Relaxed structures: MgSiP2O8

In MgSiP2O8, every P atom was replaced by As or Sb. Each began in the structure of MgSiP2O8, and the atoms and the lattice relaxed within its symmetry.

MgSiAs2O8 (Amm2), relaxed in PBEsol (Quantum ESPRESSO):
{"group": "Amm2", "cell": {"a": 5.822, "b": 6.404, "c": 7.253}, "sites": [["As", "2a", 0, 0, 0.6715], ["As", "2b", 0.5, 0, 0.3352], ["Mg", "2a", 0, 0, 0.0622], ["O", "4c", 0.2379, 0, 0.8251], ["O", "4c", 0.3043, 0, 0.1596], ["O", "4d", 0, 0.2023, 0.5344], ["O", "4e", 0.5, 0.2143, 0.4685], ["Si", "2b", 0.5, 0, 0.9557]]}

MgSiSb2O8 (Amm2), unstable to distortion according to a learned potential, relaxed in PBEsol (Quantum ESPRESSO):
{"group": "Amm2", "cell": {"a": 5.882, "b": 6.639, "c": 7.735}, "sites": [["Mg", "2a", 0, 0, 0.0499], ["O", "4c", 0.2539, 0, 0.8318], ["O", "4c", 0.2973, 0, 0.1529], ["O", "4d", 0, 0.2088, 0.513], ["O", "4e", 0.5, 0.2284, 0.4864], ["Sb", "2a", 0, 0, 0.6697], ["Sb", "2b", 0.5, 0, 0.3445], ["Si", "2b", 0.5, 0, 0.9677]]}

MgSiAs2O8 (Amm2), held on the lattice of MgSiP2O8, relaxed in r2SCAN (VASP):
{"group": "Amm2", "cell": {"a": 5.69, "b": 6.16, "c": 6.926}, "sites": [["As", "2a", 0, 0, 0.6608], ["As", "2b", 0.5, 0, 0.3488], ["Mg", "2a", 0, 0, 0.0636], ["O", "4c", 0.245, 0, 0.8135], ["O", "4c", 0.2977, 0, 0.1723], ["O", "4d", 0, 0.2032, 0.5092], ["O", "4e", 0.5, 0.2176, 0.4889], ["Si", "2b", 0.5, 0, 0.9591]]}

MgSiAs2O8 (Amm2), held on the lattice of MgSiP2O8, relaxed in PBEsol (Quantum ESPRESSO):
{"group": "Amm2", "cell": {"a": 5.722, "b": 6.179, "c": 6.968}, "sites": [["As", "2a", 0, 0, 0.6615], ["As", "2b", 0.5, 0, 0.3471], ["Mg", "2a", 0, 0, 0.0649], ["O", "4c", 0.244, 0, 0.8151], ["O", "4c", 0.2994, 0, 0.1703], ["O", "4d", 0, 0.2026, 0.5112], ["O", "4e", 0.5, 0.2164, 0.4876], ["Si", "2b", 0.5, 0, 0.9584]]}
